Relaxed structures: Cu2HgSiSe4

In Cu2HgSiSe4, one Si atom in 4 was replaced by Zn, As or Nb. All runs used one cell of 32 atoms, in which the atoms and the lattice relaxed.

Cu2HgSiSe4 (Pmn21), relaxed in HSEsol:
{"group": "Pmn2_1", "cell": {"a": 7.945, "b": 6.776, "c": 6.532}, "sites": [["Cu", "4b", 0.2479, 0.1748, 0.4994], ["Hg", "2a", 0, 0.3508, 0.9977], ["Se", "2a", 0, 0.3528, 0.4003], ["Se", "2a", 0, 0.7075, 0.8411], ["Se", "4b", 0.228, 0.8416, 0.3655], ["Si", "2a", 0, 0.6774, 0.4924]]}

Cu2HgSiSe4 (Pmn21), relaxed in HSE06:
{"group": "Pmn2_1", "cell": {"a": 8.042, "b": 6.867, "c": 6.613}, "sites": [["Cu", "4b", 0.2479, 0.1752, 0.4993], ["Hg", "2a", 0, 0.3513, 0.9977], ["Se", "2a", 0, 0.356, 0.4004], ["Se", "2a", 0, 0.7064, 0.8388], ["Se", "4b", 0.2268, 0.8403, 0.3668], ["Si", "2a", 0, 0.6778, 0.4924]]}

Zn substituting for Si in Cu2HgSiSe4 (Pmn21), 1 in 4, relaxed in r2SCAN:
32
Lattice="0 6.8382 6.6076 0 -6.8338 6.603 8.0307 -0.0022 -6.6053" pbc="T T T"
Cu 6.044 1.127 -3.252
Se 6.184 -1.141 -2.446
Cu 2.048 -1.161 0.044
Cu 6.013 -1.193 -0.041
Si 4.017 2.184 0.061
Se 4.027 -2.409 0.649
Se 5.854 -5.737 0.926
Se 2.177 1.099 0.928
Se 5.827 1.054 0.926
Hg 4.177 -2.314 3.323
Si 0 -2.225 3.313
Cu 5.993 1.181 3.348
Hg 3.854 4.522 3.325
Cu 1.987 1.129 3.354
Se 0 2.279 3.921
Se 1.846 -1.139 4.16
Se 4.047 -4.809 4.347
Se 6.168 -0.991 4.294
Se 3.984 2.027 4.35
Se 1.862 5.845 4.297
Hg 0 2.335 6.503
Hg 0 -4.334 6.583
Cu 2.018 -1.191 6.564
Cu 5.983 -1.158 6.649
Si 4.014 2.186 6.666
Se 4.003 -2.407 7.255
Se 0 -1.936 7.538
Se 2.204 1.057 7.532
Se 0 4.818 7.613
Zn 0 -2.209 9.942
Cu 2.038 1.183 9.953
Se 0 2.372 10.503

Zn substituting for Si in Cu2HgSiSe4 (Pmn21), 1 in 4, relaxed in PBEsol:
32
Lattice="0 6.786 6.5491 0 -6.7882 6.5514 7.9638 0.0011 -6.5503" pbc="T T T"
Cu 5.994 1.12 -3.232
Se 6.117 -1.114 -2.416
Cu 5.961 -1.178 -0.041
Cu 2.032 -1.149 0.046
Si 3.984 2.178 0.06
Se 3.996 -2.359 0.651
Se 5.823 -5.709 0.927
Se 5.795 1.032 0.925
Se 2.141 1.078 0.925
Hg 4.125 -2.313 3.304
Si 0 -2.215 3.287
Cu 1.97 1.119 3.318
Cu 5.947 1.17 3.314
Hg 3.839 4.474 3.303
Se 0 2.253 3.893
Se 1.847 -1.115 4.134
Se 4.013 -4.785 4.287
Se 6.112 -0.982 4.259
Se 3.951 2.003 4.285
Se 1.852 5.805 4.257
Hg 0 -4.313 6.535
Cu 2.003 -1.179 6.509
Hg 0 2.313 6.465
Cu 5.932 -1.15 6.596
Si 3.98 2.176 6.61
Se 3.967 -2.361 7.202
Se 0 -1.92 7.47
Se 2.169 1.031 7.475
Se 0 4.784 7.52
Zn 0 -2.205 9.862
Cu 2.017 1.169 9.865
Se 0 2.323 10.423

As substituting for Si in Cu2HgSiSe4 (Pmn21), 1 in 4, relaxed in r2SCAN:
32
Lattice="0 6.8468 6.5946 0 -6.8877 6.6371 8.0642 0.0205 -6.6159" pbc="T T T"
Cu 6.052 1.135 -3.288
Se 6.203 -1.134 -2.448
Cu 5.997 -1.19 -0.056
Cu 2.036 -1.156 0.046
Si 4.028 2.214 0.057
Se 4.029 -2.413 0.646
Se 5.881 -5.75 0.93
Se 2.183 1.118 0.909
Se 5.825 1.069 0.918
Hg 4.131 -2.421 3.32
Si 0 -2.241 3.344
Cu 2.012 1.114 3.328
Cu 6.034 1.221 3.326
Hg 3.934 4.447 3.299
Se 0 2.117 4.017
Se 1.862 -1.155 4.168
Se 6.164 -0.974 4.29
Se 1.9 5.893 4.269
Se 4.052 -4.879 4.386
Se 4.012 1.988 4.365
Hg 0 -4.397 6.633
Cu 2.067 -1.21 6.56
Hg 0 2.341 6.634
Cu 6.028 -1.177 6.662
Si 4.036 2.193 6.672
Se 4.035 -2.434 7.262
Se 0 -1.894 7.473
Se 2.24 1.048 7.534
Se 0 4.831 7.635
Cu 2.03 1.201 9.942
As 0 -2.292 9.976
Se 0 2.375 10.532

As substituting for Si in Cu2HgSiSe4 (Pmn21), 1 in 4, relaxed in PBEsol:
32
Lattice="0 6.7909 6.542 0 -6.8291 6.5817 8.0093 0.0191 -6.5618" pbc="T T T"
Cu 6.003 1.131 -3.268
Se 6.144 -1.11 -2.422
Cu 5.952 -1.177 -0.053
Cu 2.026 -1.146 0.049
Si 4.001 2.202 0.057
Se 4.001 -2.363 0.648
Se 5.857 -5.712 0.927
Se 5.804 1.046 0.911
Se 2.153 1.098 0.907
Hg 4.095 -2.409 3.303
Si 0 -2.225 3.321
Cu 2.006 1.112 3.294
Cu 6.001 1.209 3.288
Hg 3.914 4.401 3.283
Se 0 2.084 3.99
Se 1.865 -1.129 4.14
Se 1.903 5.85 4.24
Se 4.017 -4.855 4.324
Se 6.106 -0.96 4.26
Se 3.992 1.955 4.304
Cu 2.058 -1.196 6.509
Hg 0 -4.357 6.582
Cu 5.984 -1.165 6.611
Si 4.008 2.183 6.619
Hg 0 2.332 6.591
Se 4.009 -2.382 7.21
Se 0 -1.872 7.402
Se 2.205 1.027 7.473
Se 0 4.807 7.552
Cu 2.008 1.189 9.85
As 0 -2.283 9.899
Se 0 2.328 10.454

As substituting for Si in Cu2HgSiSe4 (Pmn21), 1 in 4, relaxed in HSE06:
32
Lattice="0 6.8939 6.6203 0 -6.926 6.6535 8.0841 0.0161 -6.6369" pbc="T T T"
Cu 6.071 1.178 -3.312
Se 6.243 -1.129 -2.468
Cu 2.045 -1.186 0.041
Cu 6.012 -1.203 -0.044
Si 4.037 2.233 0.056
Se 4.043 -2.463 0.68
Se 5.891 -5.775 0.898
Se 2.193 1.135 0.882
Se 5.839 1.092 0.897
Cu 2.014 1.162 3.325
Cu 6.051 1.234 3.332
Hg 4.014 4.474 3.334
Hg 4.07 -2.436 3.351
Si 0 -2.252 3.353
Se 0 2.221 4.053
Se 1.841 -1.145 4.169
Se 1.927 5.889 4.247
Se 6.157 -1.021 4.263
Se 4.061 -4.877 4.411
Se 4.023 2.033 4.394
Hg 0 -4.454 6.642
Cu 2.072 -1.219 6.593
Cu 6.039 -1.202 6.678
Si 4.047 2.217 6.692
Hg 0 2.353 6.686
Se 4.041 -2.479 7.317
Se 0 -1.974 7.526
Se 2.245 1.076 7.534
Se 0 4.832 7.676
As 0 -2.285 10.007
Cu 2.033 1.218 9.969
Se 0 2.427 10.583

Nb substituting for Si in Cu2HgSiSe4 (Pmn21), 1 in 4, spin-polarized, relaxed in r2SCAN:
32
Lattice="0 6.8338 6.6285 0 -6.8283 6.6228 8.1046 -0.0027 -6.6257" pbc="T T T"
Cu 6.101 1.134 -3.294
Se 6.278 -1.121 -2.449
Cu 6.042 -1.184 -0.06
Cu 2.071 -1.148 0.094
Si 4.05 2.188 0.058
Se 4.066 -2.405 0.628
Se 5.909 -5.71 0.919
Se 5.852 1.048 0.929
Se 2.196 1.121 0.922
Hg 4.058 -2.387 3.299
Si 0 -2.22 3.316
Cu 2.004 1.137 3.331
Cu 6.036 1.213 3.338
Hg 4.046 4.444 3.302
Se 0 2.305 3.987
Se 1.826 -1.118 4.177
Se 6.121 -1.014 4.306
Se 1.983 5.817 4.309
Se 4.095 -4.845 4.376
Se 4.009 1.986 4.379
Hg 0 -4.384 6.561
Cu 2.063 -1.181 6.566
Hg 0 2.305 6.644
Cu 6.033 -1.145 6.719
Si 4.055 2.19 6.683
Se 4.039 -2.402 7.254
Se 0 -1.91 7.557
Se 2.252 1.051 7.555
Se 0 4.83 7.644
Nb 0 -2.125 10.014
Cu 2.068 1.215 9.964
Se 0 2.371 10.511

Nb substituting for Si in Cu2HgSiSe4 (Pmn21), 1 in 4, spin-polarized, relaxed in PBEsol:
32
Lattice="0 6.7812 6.5769 0 -6.7699 6.5653 8.0481 -0.0056 -6.5711" pbc="T T T"
Cu 6.062 1.127 -3.268
Se 6.22 -1.098 -2.421
Cu 6.003 -1.181 -0.058
Cu 2.062 -1.138 0.1
Si 4.023 2.17 0.059
Se 4.04 -2.359 0.626
Se 5.885 -5.673 0.916
Se 5.833 1.022 0.921
Se 2.163 1.102 0.922
Hg 4.031 -2.374 3.28
Si 0 -2.202 3.287
Cu 1.986 1.132 3.303
Cu 5.999 1.203 3.3
Hg 4.017 4.402 3.286
Se 0 2.292 3.942
Se 1.828 -1.093 4.151
Se 4.065 -4.82 4.311
Se 6.081 -0.993 4.282
Se 3.983 1.956 4.317
Se 1.967 5.783 4.288
Hg 0 -4.35 6.504
Cu 2.045 -1.175 6.513
Si 4.025 2.176 6.63
Hg 0 2.298 6.599
Cu 5.986 -1.133 6.671
Se 4.008 -2.353 7.197
Se 0 -1.886 7.499
Se 2.215 1.028 7.492
Se 0 4.808 7.555
Nb 0 -2.093 9.937
Cu 2.049 1.209 9.871
Se 0 2.33 10.424

Nb substituting for Si in Cu2HgSiSe4 (Pmn21), 1 in 4, spin-polarized, relaxed in HSEsol:
32
Lattice="0 6.7998 6.5721 0 -6.7964 6.5685 8.0096 -0.0017 -6.5703" pbc="T T T"
Cu 6.031 1.14 -3.28
Se 6.197 -1.116 -2.445
Cu 5.967 -1.174 -0.064
Cu 2.045 -1.15 0.085
Si 4.003 2.19 0.056
Se 4.019 -2.403 0.652
Se 5.85 -5.675 0.89
Se 2.159 1.123 0.892
Se 5.796 1.054 0.906
Hg 3.981 -2.398 3.28
Si 0 -2.219 3.293
Cu 1.979 1.142 3.291
Cu 5.973 1.215 3.304
Hg 4.028 4.4 3.282
Se 0 2.31 3.997
Se 1.812 -1.114 4.125
Se 6.021 -1.024 4.245
Se 1.989 5.774 4.247
Se 4.047 -4.801 4.341
Se 3.963 1.997 4.343
Hg 0 -4.365 6.528
Cu 2.042 -1.173 6.506
Si 4.006 2.191 6.627
Hg 0 2.299 6.612
Cu 5.965 -1.148 6.655
Se 3.991 -2.401 7.222
Se 0 -1.939 7.498
Se 2.213 1.056 7.476
Se 0 4.775 7.582
Nb 0 -2.118 9.94
Cu 2.037 1.217 9.875
Se 0 2.371 10.461

Nb substituting for Si in Cu2HgSiSe4 (Pmn21), 1 in 4, spin-polarized, relaxed in HSE06:
32
Lattice="0 6.8957 6.6502 0 -6.8921 6.6465 8.1077 -0.0018 -6.6484" pbc="T T T"
Cu 6.104 1.154 -3.318
Se 6.282 -1.143 -2.483
Cu 6.039 -1.19 -0.063
Cu 2.072 -1.169 0.085
Si 4.052 2.219 0.058
Se 4.068 -2.459 0.662
Se 5.91 -5.749 0.89
Se 2.198 1.145 0.892
Se 5.859 1.082 0.907
Hg 4.032 -2.437 3.325
Si 0 -2.25 3.333
Cu 2.003 1.156 3.33
Cu 6.045 1.235 3.345
Hg 4.076 4.457 3.327
Se 0 2.358 4.044
Se 1.825 -1.141 4.165
Se 6.102 -1.049 4.283
Se 2.005 5.845 4.284
Se 4.096 -4.864 4.409
Se 4.012 2.03 4.411
Hg 0 -4.414 6.61
Cu 2.069 -1.189 6.585
Cu 6.035 -1.167 6.733
Si 4.056 2.221 6.707
Hg 0 2.345 6.687
Se 4.04 -2.458 7.311
Se 0 -1.967 7.599
Se 2.249 1.084 7.555
Se 0 4.839 7.689
Cu 2.063 1.237 9.994
Nb 0 -2.15 10.057
Se 0 2.426 10.585
